Relaxed structures: NbS2

In NbS2, one S atom in 16 was replaced by Cl, As or Se. All runs used one cell of 24 atoms, in which the atoms and the lattice relaxed.

Cl substituting for S in NbS2 (P63/mmc), 1 in 16, relaxed in r2SCAN+D3(BJ):
{"group": "P3m1", "cell": {"a": 6.663, "c": 12.034}, "sites": [["Cl", "1a", 0, 0, 0.1187], ["Nb", "1b", "1/3", "2/3", 0.2533], ["Nb", "1b", "1/3", "2/3", 0.7481], ["Nb", "3d", 0.3234, 0.1617, 0.7486], ["Nb", "3d", 0.3501, 0.1751, 0.2526], ["S", "1a", 0, 0, 0.3728], ["S", "1c", "2/3", "1/3", 0.6231], ["S", "1c", "2/3", "1/3", 0.8745], ["S", "3d", 0.0002, 0.5001, 0.383], ["S", "3d", 0.0022, 0.5011, 0.1219], ["S", "3d", 0.1677, 0.3354, 0.6186], ["S", "3d", 0.1681, 0.3362, 0.8784]]}

Cl substituting for S in NbS2 (P63/mmc), 1 in 16, relaxed in rVV10:
{"group": "P3m1", "cell": {"a": 6.744, "c": 12.096}, "sites": [["Cl", "1a", 0, 0, 0.1171], ["Nb", "1b", "1/3", "2/3", 0.2531], ["Nb", "1b", "1/3", "2/3", 0.7481], ["Nb", "3d", 0.3332, 0.1666, 0.7489], ["Nb", "3d", 0.3501, 0.175, 0.2525], ["S", "1a", 0, 0, 0.3735], ["S", "1c", "2/3", "1/3", 0.6191], ["S", "1c", "2/3", "1/3", 0.8792], ["S", "3d", 0.0003, 0.5001, 0.3841], ["S", "3d", 0.0022, 0.5011, 0.1204], ["S", "3d", 0.1665, 0.3329, 0.6186], ["S", "3d", 0.167, 0.334, 0.8788]]}

As substituting for S in NbS2 (P63/mmc), 1 in 16, relaxed in r2SCAN+D3(BJ):
{"group": "P3m1", "cell": {"a": 6.724, "c": 11.663}, "sites": [["As", "1a", 0, 0, 0.1174], ["Nb", "1b", "1/3", "2/3", 0.249], ["Nb", "1b", "1/3", "2/3", 0.7547], ["Nb", "3d", 0.3451, 0.1726, 0.7519], ["Nb", "3d", 0.3566, 0.1783, 0.2472], ["S", "1a", 0, 0, 0.3665], ["S", "1c", "2/3", "1/3", 0.6159], ["S", "1c", "2/3", "1/3", 0.8873], ["S", "3d", 0.0027, 0.5014, 0.1146], ["S", "3d", 0.0052, 0.5026, 0.3831], ["S", "3d", 0.163, 0.326, 0.8838], ["S", "3d", 0.1663, 0.3326, 0.6225]]}

As substituting for S in NbS2 (P63/mmc), 1 in 16, relaxed in rVV10:
{"group": "P3m1", "cell": {"a": 6.81, "c": 11.785}, "sites": [["As", "1a", 0, 0, 0.1161], ["Nb", "1b", "1/3", "2/3", 0.2499], ["Nb", "1b", "1/3", "2/3", 0.754], ["Nb", "3d", 0.3431, 0.1716, 0.7512], ["Nb", "3d", 0.3564, 0.1782, 0.2481], ["S", "1a", 0, 0, 0.3673], ["S", "1c", "2/3", "1/3", 0.6155], ["S", "1c", "2/3", "1/3", 0.8865], ["S", "3d", 0.0022, 0.5011, 0.1149], ["S", "3d", 0.005, 0.5025, 0.3845], ["S", "3d", 0.1633, 0.3266, 0.8838], ["S", "3d", 0.1664, 0.3327, 0.6211]]}

Se substituting for S in NbS2 (P63/mmc), 1 in 16, relaxed in r2SCAN+D3(BJ):
{"group": "P3m1", "cell": {"a": 6.69, "c": 11.963}, "sites": [["Nb", "1b", "1/3", "2/3", 0.2528], ["Nb", "1b", "1/3", "2/3", 0.7488], ["Nb", "3d", 0.3449, 0.1725, 0.7491], ["Nb", "3d", 0.3483, 0.1742, 0.2523], ["S", "1a", 0, 0, 0.3745], ["S", "1c", "2/3", "1/3", 0.6161], ["S", "1c", "2/3", "1/3", 0.8828], ["S", "3d", 0.0027, 0.5014, 0.1217], ["S", "3d", 0.0038, 0.5019, 0.3831], ["S", "3d", 0.1653, 0.3305, 0.621], ["S", "3d", 0.1658, 0.3315, 0.8767], ["Se", "1a", 0, 0, 0.1131]]}

Se substituting for S in NbS2 (P63/mmc), 1 in 16, relaxed in rVV10:
{"group": "P3m1", "cell": {"a": 6.775, "c": 12.023}, "sites": [["Nb", "1b", "1/3", "2/3", 0.2529], ["Nb", "1b", "1/3", "2/3", 0.7486], ["Nb", "3d", 0.3428, 0.1714, 0.7491], ["Nb", "3d", 0.3474, 0.1737, 0.2526], ["S", "1a", 0, 0, 0.3756], ["S", "1c", "2/3", "1/3", 0.6156], ["S", "1c", "2/3", "1/3", 0.8833], ["S", "3d", 0.0022, 0.5011, 0.1208], ["S", "3d", 0.0034, 0.5017, 0.3844], ["S", "3d", 0.1654, 0.3309, 0.6195], ["S", "3d", 0.1659, 0.3319, 0.878], ["Se", "1a", 0, 0, 0.111]]}
